Relaxed structures: LaY2In

One point defect at a time was put into LaY2In: In vacancy; La vacancy. The perfect cell has 36 atoms. Its lattice was held, and the atoms relaxed.

LaY2In (I-4m2), relaxed in PBEsol:
{"group": "I-4m2", "cell": {"a": 4.764, "c": 10.012}, "sites": [["In", "2d", 0, 0.5, 0.75], ["La", "2a", 0, 0, 0], ["Y", "2b", 0, 0, 0.5], ["Y", "2c", 0, 0.5, 0.25]]}

A neutral In vacancy in LaY2In (I-4m2), 36-atom cell, relaxed in r2SCAN:
{"group": "I-4m2", "cell": {"a": 14.467, "c": 10.338}, "sites": [["In", "8g", 0.167, 0.167, 0], ["In", "8i", 0, 0.3315, 0.5037], ["La", "2d", 0, 0.5, 0.75], ["La", "8h", 0.1673, 0.3327, 0.25], ["La", "8i", 0, 0.1537, 0.7469], ["Y", "2a", 0, 0, 0], ["Y", "2c", 0, 0.5, 0.25], ["Y", "8g", 0.1705, 0.1705, 0.5], ["Y", "8h", 0.1674, 0.3326, 0.75], ["Y", "8i", 0, 0.1789, 0.236], ["Y", "8i", 0, 0.3398, 0.9952]]}

A neutral In vacancy in LaY2In (I-4m2), 36-atom cell, relaxed in PBEsol:
{"group": "I-4m2", "cell": {"a": 14.291, "c": 10.012}, "sites": [["In", "8g", 0.1665, 0.1665, 0], ["In", "8i", 0, 0.3326, 0.5021], ["La", "2d", 0, 0.5, 0.75], ["La", "8h", 0.1667, 0.3333, 0.25], ["La", "8i", 0, 0.1579, 0.7466], ["Y", "2a", 0, 0, 0], ["Y", "2c", 0, 0.5, 0.25], ["Y", "8g", 0.171, 0.171, 0.5], ["Y", "8h", 0.1673, 0.3327, 0.75], ["Y", "8i", 0, 0.1752, 0.2413], ["Y", "8i", 0, 0.337, 0.9964]]}

A neutral La vacancy in LaY2In (I-4m2), 36-atom cell, relaxed in r2SCAN:
{"group": "I-4m2", "cell": {"a": 14.467, "c": 10.338}, "sites": [["In", "2d", 0, 0.5, 0.75], ["In", "8h", 0.1654, 0.3346, 0.25], ["In", "8i", 0, 0.168, 0.7382], ["La", "8g", 0.1736, 0.1736, 0.5], ["La", "8i", 0, 0.3343, 0.0023], ["Y", "2b", 0, 0, 0.5], ["Y", "2c", 0, 0.5, 0.25], ["Y", "8g", 0.1447, 0.1447, 0], ["Y", "8h", 0.1707, 0.3293, 0.75], ["Y", "8i", 0, 0.1629, 0.256], ["Y", "8i", 0, 0.3352, 0.5048]]}

A neutral La vacancy in LaY2In (I-4m2), 36-atom cell, relaxed in PBEsol:
{"group": "I-4m2", "cell": {"a": 14.291, "c": 10.012}, "sites": [["In", "2d", 0, 0.5, 0.75], ["In", "8h", 0.1672, 0.3328, 0.25], ["In", "8i", 0, 0.1679, 0.7453], ["La", "8g", 0.1688, 0.1688, 0.5], ["La", "8i", 0, 0.3343, 0.0026], ["Y", "2b", 0, 0, 0.5], ["Y", "2c", 0, 0.5, 0.25], ["Y", "8g", 0.1541, 0.1541, 0], ["Y", "8h", 0.1685, 0.3315, 0.75], ["Y", "8i", 0, 0.1628, 0.2523], ["Y", "8i", 0, 0.3343, 0.501]]}
